Relaxed structures: TiAl

In TiAl, every Ti atom was replaced by Nb, Ta or W. Each began in the structure of TiAl, and the atoms and the lattice relaxed within its symmetry.

NbAl (C2/m), unstable to distortion according to a learned potential, relaxed in PBEsol (VASP):
{"group": "C2/m", "cell": {"a": 10.694, "b": 2.794, "c": 5.024, "beta": 117.64}, "sites": [["Al", "4i", 0.1268, 0.5, 0.2786], ["Nb", "4i", 0.12, 0, 0.774]]}

TaAl (C2/m), unstable to distortion according to a learned potential, relaxed in PBEsol (VASP):
{"group": "C2/m", "cell": {"a": 10.688, "b": 2.811, "c": 5.0, "beta": 117.87}, "sites": [["Al", "4i", 0.1257, 0.5, 0.9701], ["Ta", "4i", 0.1209, 0, 0.4648]]}

WAl (Imma), unstable to distortion according to a learned potential, relaxed in PBEsol (VASP):
{"group": "Imma", "cell": {"a": 3.394, "b": 4.287, "c": 8.337}, "sites": [["Al", "4e", 0, 0.25, 0.122], ["W", "4e", 0, 0.25, 0.6313]]}

WAl (C2/m), held on the lattice of TiAl, relaxed in PBEsol (VASP):
{"group": "C2/m", "cell": {"a": 9.987, "b": 2.935, "c": 4.738, "beta": 114.09}, "sites": [["Al", "4i", 0.1258, 0.5, 0.9587], ["W", "4i", 0.1205, 0, 0.4629]]}
